Relaxed structures: Mo6GaAs

In Mo6GaAs, one As atom in 4 was replaced by In or Sn. All runs used one cell of 32 atoms, in which the atoms and the lattice relaxed.

In substituting for As in Mo6GaAs (Pm-3), 1 in 4, relaxed in PBE (Quantum ESPRESSO):
{"group": "Im-3", "cell": {"a": 9.957}, "sites": [["As", "6b", 0, 0, 0.5], ["Ga", "8c", 0.25, 0.25, 0.25], ["In", "2a", 0, 0, 0], ["Mo", "24g", 0, 0.2497, 0.3749], ["Mo", "24g", 0, 0.255, 0.1264]]}

Sn substituting for As in Mo6GaAs (Pm-3), 1 in 4, relaxed in PBE (Quantum ESPRESSO):
{"group": "Im-3", "cell": {"a": 9.959}, "sites": [["As", "6b", 0, 0, 0.5], ["Ga", "8c", 0.25, 0.25, 0.25], ["Mo", "24g", 0, 0.2496, 0.375], ["Mo", "24g", 0, 0.2552, 0.1264], ["Sn", "2a", 0, 0, 0]]}
